Relaxed structures: Ca2AuGaO4

In Ca2AuGaO4, every Ga atom was replaced by Al, Sc or In. Each began in the structure of Ca2AuGaO4, and the atoms and the lattice relaxed within its symmetry.

Ca2AuInO4 (P4/mmm), held on the lattice of Ca2AuGaO4, relaxed in PBE (VASP):
{"group": "P4/mmm", "cell": {"a": 4.151, "c": 6.379}, "sites": [["Au", "1a", 0, 0, 0], ["Ca", "2h", 0.5, 0.5, 0.2408], ["In", "1b", 0, 0, 0.5], ["O", "2e", 0, 0.5, 0.5], ["O", "2f", 0, 0.5, 0]]}
